Relaxed structures: Ag3RuF7

In Ag3RuF7, every Ag atom was replaced by Na, Cu or Au. Each began in the structure of Ag3RuF7, and the atoms and the lattice relaxed within its symmetry.

Na3RuF7 (Cm), held on the lattice of Ag3RuF7, spin-polarized, relaxed in PBEsol:
{"group": "Cm", "cell": {"a": 8.636, "b": 7.189, "c": 5.983, "beta": 122.22}, "sites": [["F", "2a", 0.1256, 0.5, 0.8266], ["F", "2a", 0.3502, 0, 0.1759], ["F", "2a", 0.4934, 0.5, 0.6035], ["F", "4b", 0.1249, 0.2988, 0.2267], ["F", "4b", 0.3411, 0.1943, 0.7569], ["Na", "2a", 0.0183, 0, 0.9744], ["Na", "4b", 0.0064, 0.2717, 0.5043], ["Ru", "2a", 0.4842, 0, 0.9945]]}
